Relaxed structures: InGa6As2Sb5

One point defect at a time was put into InGa6As2Sb5: Sb-on-As antisite (next to 1 Ga and 3 In); As-on-Sb antisite (site 2 of 5); As interstitial. The perfect cell has 42 atoms. Its lattice was held, and the atoms relaxed.

A neutral Sb-on-As antisite (next to 1 Ga and 3 In) in InGa6As2Sb5 (R3m), 42-atom cell, relaxed in r2SCAN:
42
Lattice="0 -7.4331 0 -6.4372 3.7165 0 2.1457 -1.2388 -24.5152" pbc="T T T"
In 0.103 -4.896 -24.508
In -2.146 -1.358 -24.508
In 2.042 -1.179 -24.509
Sb 0.012 -4.948 -21.692
Sb -2.146 -1.253 -21.692
Sb -4.304 2.485 -21.693
Ga -2.146 -3.722 -20.793
Ga -4.287 0.003 -20.793
Ga -0.004 0.002 -20.793
As -2.146 -3.724 -18.34
As -4.286 0.004 -18.34
As -0.005 0.003 -18.34
Ga -4.291 -2.477 -17.635
Ga -0.001 -2.478 -17.635
Ga -2.145 1.238 -17.623
Sb -4.292 -2.476 -14.98
Sb -0.001 -2.478 -14.98
Sb -2.145 1.238 -14.971
Ga 0.001 -4.955 -14.083
Ga -2.146 -1.24 -14.083
Ga -4.293 2.479 -14.091
Sb 0.001 -4.955 -11.439
Sb -2.146 -1.24 -11.439
Sb -4.292 2.478 -11.45
Ga -2.149 -3.719 -10.548
Ga -4.291 0.004 -10.548
Ga 0.003 -0.002 -10.548
Sb -2.154 -3.722 -7.905
Sb -4.291 0.01 -7.905
Sb 0.008 -0.005 -7.905
Ga -4.291 -2.463 -7.008
Ga -0.013 -2.485 -7.008
Ga -2.133 1.231 -7.007
Sb -4.292 -2.458 -4.367
Sb -0.017 -2.487 -4.367
Sb -2.129 1.229 -4.366
Ga -4.292 2.478 -3.559
Ga 0 -4.955 -3.429
Ga -2.146 -1.239 -3.429
As 0 -4.955 -0.973
As -2.146 -1.239 -0.973
Sb -4.291 2.478 -0.955

A neutral Sb-on-As antisite (next to 1 Ga and 3 In) in InGa6As2Sb5 (R3m), 42-atom cell, relaxed in PBEsol:
42
Lattice="0 -7.4078 0 -6.4153 3.7039 0 2.1384 -1.2346 -24.4305" pbc="T T T"
In 0.102 -4.88 -24.418
In -2.138 -1.353 -24.418
In 2.036 -1.176 -24.419
Sb 0.012 -4.932 -21.617
Sb -2.138 -1.248 -21.617
Sb -4.288 2.476 -21.618
Ga -2.139 -3.709 -20.721
Ga -4.272 0.003 -20.721
Ga -0.004 0.003 -20.721
As -2.139 -3.711 -18.271
As -4.271 0.004 -18.271
As -0.006 0.003 -18.271
Ga -4.277 -2.468 -17.58
Ga -0.001 -2.47 -17.58
Ga -2.138 1.234 -17.566
Sb -4.277 -2.468 -14.932
Sb -0.001 -2.47 -14.932
Sb -2.137 1.234 -14.923
Ga 0.002 -4.938 -14.036
Ga -2.138 -1.236 -14.036
Ga -4.278 2.47 -14.046
Sb 0.001 -4.938 -11.401
Sb -2.139 -1.235 -11.401
Sb -4.278 2.47 -11.414
Ga -2.142 -3.707 -10.513
Ga -4.277 0.005 -10.513
Ga 0.003 -0.002 -10.513
Sb -2.148 -3.71 -7.879
Sb -4.277 0.011 -7.879
Sb 0.009 -0.005 -7.879
Ga -4.277 -2.453 -6.984
Ga -0.014 -2.477 -6.984
Ga -2.124 1.226 -6.983
Sb -0.018 -2.48 -4.351
Sb -4.277 -2.449 -4.351
Sb -2.12 1.224 -4.351
Ga -4.277 2.469 -3.547
Ga 0 -4.939 -3.414
Ga -2.138 -1.235 -3.414
As 0 -4.938 -0.963
As -2.139 -1.235 -0.963
Sb -4.277 2.469 -0.949

A neutral As-on-Sb antisite (site 2 of 5) in InGa6As2Sb5 (R3m), 42-atom cell, relaxed in r2SCAN:
42
Lattice="0 -7.4331 0 -6.4372 3.7165 0 2.1457 -1.2388 -24.5152" pbc="T T T"
Sb -2.147 -1.238 -21.755
Sb 0.001 -4.955 -21.743
Sb -4.291 2.477 -21.743
Ga -2.146 -3.714 -20.832
Ga -4.289 -0.001 -20.825
Ga -0.002 -0.001 -20.832
As -2.146 -3.716 -18.365
As -4.291 -0.001 -18.357
As -0.001 -0.001 -18.365
Ga -2.143 -6.192 -17.63
Ga -4.292 -2.481 -17.63
Ga -0.003 -2.476 -17.63
Sb -2.138 -6.189 -14.958
Sb -4.292 -2.487 -14.958
Sb -0.008 -2.473 -14.958
Ga 0.013 -4.948 -14.046
Ga -2.159 -1.231 -14.047
Ga -4.292 2.462 -14.046
Sb 0.018 -4.945 -11.386
Sb -2.164 -1.228 -11.386
Sb -4.291 2.456 -11.386
Ga -2.146 -3.716 -10.518
Ga 0 0 -10.518
Ga -4.291 0 -10.38
Sb -2.146 -3.717 -7.878
As -4.291 0 -7.874
Sb 0 0 -7.878
Ga 0.105 -2.538 -7.028
Ga -4.291 -2.357 -7.029
Ga -2.25 1.178 -7.029
Sb -4.292 -2.461 -4.366
Sb 0.014 -2.486 -4.366
Sb -2.16 1.231 -4.366
Ga -0.005 -4.959 -3.451
Ga -4.291 -4.949 -3.451
Ga -2.141 -1.242 -3.451
As -0.006 -4.959 -0.992
As -4.291 -4.948 -0.992
As -2.14 -1.242 -0.992
In -2.145 -3.716 -0.068
In -4.292 0 -0.088
In 0 -0.001 -0.068

A neutral As-on-Sb antisite (site 2 of 5) in InGa6As2Sb5 (R3m), 42-atom cell, relaxed in PBEsol:
42
Lattice="0 -7.4078 0 -6.4153 3.7039 0 2.1384 -1.2346 -24.4305" pbc="T T T"
Sb 0.001 -4.938 -21.668
Sb -2.14 -1.234 -21.682
Sb -4.277 2.468 -21.668
Ga -2.138 -3.701 -20.759
Ga -4.275 -0.001 -20.751
Ga -0.002 -0.001 -20.759
As -2.139 -3.703 -18.297
As -4.276 0 -18.287
As -0.001 0 -18.297
Ga -2.135 -6.171 -17.576
Ga -4.277 -2.473 -17.576
Ga -0.003 -2.467 -17.576
Sb -2.129 -6.167 -14.911
Sb -4.277 -2.48 -14.911
Sb -0.009 -2.464 -14.911
Ga 0.015 -4.93 -14
Ga -2.153 -1.226 -14.001
Ga -4.277 2.453 -14
Sb -2.158 -1.223 -11.35
Sb 0.019 -4.927 -11.349
Sb -4.277 2.447 -11.349
Ga -2.138 -3.704 -10.484
Ga 0 0 -10.484
Ga -4.277 0 -10.344
Sb -2.138 -3.704 -7.85
Sb 0 0 -7.85
As -4.277 0 -7.847
Ga 0.104 -2.529 -7.004
Ga -4.277 -2.349 -7.005
Ga -2.242 1.175 -7.005
Sb -4.277 -2.453 -4.352
Sb 0.014 -2.477 -4.351
Sb -2.152 1.227 -4.352
Ga -4.276 -4.932 -3.437
Ga -0.005 -4.942 -3.437
Ga -2.133 -1.238 -3.437
As -4.276 -4.931 -0.983
As -0.007 -4.943 -0.983
As -2.132 -1.238 -0.983
In -2.138 -3.703 -0.062
In -4.278 0 -0.083
In 0 -0.001 -0.062

A neutral As interstitial in InGa6As2Sb5 (R3m), 42-atom cell, relaxed in r2SCAN:
43
Lattice="0 -7.4331 0 -6.4372 3.7165 0 2.1457 -1.2388 -24.5152" pbc="T T T"
Sb -0.064 -5.072 -21.928
Sb -2.168 -1.328 -21.837
Sb -4.309 2.375 -21.768
Ga -4.359 -0.147 -20.995
Ga -2.141 -3.798 -20.937
Ga -0.032 -0.082 -20.935
As 1.447 -4.319 -18.688
As -2.094 -3.627 -18.482
As -0.012 -0.085 -18.474
Ga -1.73 -5.926 -17.693
Ga -4.33 -2.795 -17.711
Ga -0.169 -2.38 -17.611
As -3.986 0.918 -17.192
Sb -4.236 -2.441 -15.056
Sb -2.017 -6.131 -14.945
Sb 0.017 -2.437 -14.948
Ga -4.225 -4.904 -14.106
Ga -2.118 -1.194 -14.083
Ga 0.121 -4.906 -14.042
Sb -4.271 -4.927 -11.454
Sb 0.047 -4.923 -11.408
Sb -2.14 -1.207 -11.44
Ga 0.019 -7.416 -10.551
Ga -2.127 -3.693 -10.561
Ga -4.26 0.044 -10.517
Sb -2.142 -3.725 -7.918
Sb -4.283 0.001 -7.885
Sb 0.003 -0.009 -7.907
Ga -2.136 -6.198 -7.005
Ga -4.287 -2.489 -7.018
Ga -0.006 -2.489 -7.013
Sb -4.301 -2.515 -4.377
Sb -0.026 -2.526 -4.377
Sb -2.158 1.206 -4.368
Ga -0.009 -5.005 -3.472
Ga -2.159 -1.273 -3.478
Ga -4.323 2.433 -3.504
As -4.35 2.406 -1.063
As -0.024 -5.031 -1.026
As -2.169 -1.294 -1.031
In -2.201 -3.797 -0.214
In -4.32 -0.061 -0.146
In -0.027 -0.072 -0.095

A neutral As interstitial in InGa6As2Sb5 (R3m), 42-atom cell, relaxed in PBEsol:
43
Lattice="0 -7.4078 0 -6.4153 3.7039 0 2.1384 -1.2346 -24.4305" pbc="T T T"
Sb -0.057 -5.048 -21.86
Sb -2.165 -1.317 -21.752
Sb -4.297 2.384 -21.697
Ga -2.129 -3.786 -20.868
Ga -4.345 -0.123 -20.92
Ga -0.036 -0.07 -20.859
As 1.363 -4.354 -18.652
As -2.1 -3.665 -18.416
As -0.042 -0.11 -18.404
Ga -4.328 -2.822 -17.667
Ga -1.787 -5.959 -17.613
Ga -0.173 -2.401 -17.561
As -4.025 0.776 -17.038
Sb -4.195 -2.389 -15.032
Sb -1.97 -6.079 -14.888
Sb 0.041 -2.412 -14.899
Ga -4.182 -4.852 -14.092
Ga 0.155 -4.867 -13.981
Ga -2.086 -1.16 -14.038
Sb -4.246 -4.901 -11.442
Sb 0.064 -4.895 -11.36
Sb -2.122 -1.194 -11.404
Ga 0.034 -7.386 -10.52
Ga -2.113 -3.674 -10.534
Ga -4.23 0.062 -10.479
Sb 0.01 -7.411 -7.886
Sb -2.13 -3.707 -7.9
Sb -4.261 0.011 -7.857
Ga -2.12 -6.169 -6.979
Ga -4.266 -2.473 -6.996
Ga -0.003 -2.474 -6.99
Sb -4.285 -2.502 -4.365
Sb -0.029 -2.514 -4.364
Sb -2.149 1.207 -4.352
Ga -0.007 -4.984 -3.456
Ga -2.153 -1.263 -3.46
Ga -4.311 2.428 -3.493
As -4.343 2.398 -1.059
As -0.027 -5.012 -1.017
As -2.168 -1.287 -1.02
In -2.201 -3.785 -0.214
In -4.311 -0.058 -0.131
In -0.032 -0.069 -0.09
